Relaxed structures: W2SnS4Se2

One point defect at a time was put into a sheet of W2SnS4Se2: W vacancy (next to 3 S and 3 Se); Sn-on-Se antisite (8-fold site). The perfect cell has 27 atoms. Its lattice was held, and the atoms relaxed.

A sheet of W2SnS4Se2, relaxed in PBEsol (VASP):
27
Lattice="1.7987 -9.7547 0 7.8669 6.4938 0 0 0 16.4507" pbc="T T F"
Se 2.256 -7.989 6.524
Se 1.656 -4.738 6.524
Se 1.057 -1.486 6.524
S 5.396 -5.729 6.616
S 4.796 -2.478 6.616
S 4.197 0.774 6.616
S 7.67 -3.629 6.656
S 7.071 -0.377 6.656
S 6.471 2.874 6.656
Sn 3.87 -4.329 8.146
Sn 3.271 -1.078 8.146
Sn 2.671 2.174 8.146
W 9.422 -3.306 8.205
W 6.599 -2.145 8.222
W 8.822 -0.054 8.205
W 5.999 1.106 8.222
W 8.223 3.197 8.205
W 5.4 4.358 8.222
S 2.283 -7.984 9.66
S 5.319 -5.743 9.734
S 1.684 -4.733 9.66
S 4.719 -2.492 9.734
S 1.084 -1.481 9.66
S 4.12 0.76 9.734
Se 7.687 -3.626 9.975
Se 7.087 -0.374 9.975
Se 6.488 2.877 9.975

A neutral W vacancy (next to 3 S and 3 Se) in a sheet of W2SnS4Se2, 27-atom cell, relaxed in PBEsol (VASP):
26
Lattice="1.7987 -9.7547 0 7.8669 6.4938 0 0 0 16.4507" pbc="T T F"
Se 2.229 -7.994 6.321
S 5.7 -5.639 6.333
S 4.513 0.798 6.333
Se 2.036 -5.304 6.532
Se 1.209 -0.821 6.532
S 7.694 -3.546 6.723
S 7.122 -0.446 6.723
S 4.667 -2.502 6.883
S 7.009 2.973 6.984
Sn 2.853 2.207 7.534
W 6.004 1.17 8.087
W 5.427 4.3 8.087
W 9.386 -3.184 8.339
W 6.539 -2.156 8.341
W 8.832 -0.181 8.339
Sn 3.575 -4.274 8.481
Sn 3.015 -1.235 8.481
S 5.195 -5.858 9.429
S 3.963 0.823 9.429
S 2.389 -7.965 9.653
S 1.488 -4.825 9.705
S 0.868 -1.465 9.705
Se 7.619 -3.743 9.994
S 4.758 -2.485 9.996
Se 6.982 -0.289 9.994
Se 6.019 2.791 10.048

A neutral Sn-on-Se antisite (8-fold site) in a sheet of W2SnS4Se2, 27-atom cell, relaxed in PBEsol (VASP):
27
Lattice="1.7987 -9.7547 0 7.8669 6.4938 0 0 0 16.4507" pbc="T T F"
Sn 1.936 -8.048 6.025
S 5.555 -5.567 6.39
S 4.403 0.679 6.39
Se 1.717 -4.911 6.682
S 7.75 -3.528 6.748
S 4.832 -2.471 6.68
Se 1.052 -1.302 6.682
S 7.181 -0.443 6.748
S 6.625 2.903 6.675
Sn 2.747 2.188 7.553
Sn 3.904 -4.339 8.146
Sn 3.299 -1.057 8.146
W 6.025 1.117 8.156
W 5.428 4.357 8.156
W 6.593 -2.146 8.329
W 8.262 3.204 8.354
W 9.364 -3.22 8.477
W 8.799 -0.155 8.477
S 5.249 -5.89 9.514
S 4.002 0.872 9.514
S 1.684 -4.731 9.803
S 4.647 -2.505 9.797
S 1.085 -1.483 9.803
S 2.259 -7.989 9.869
Se 6.434 2.867 9.963
Se 7.556 -3.727 10.07
Se 6.929 -0.326 10.07
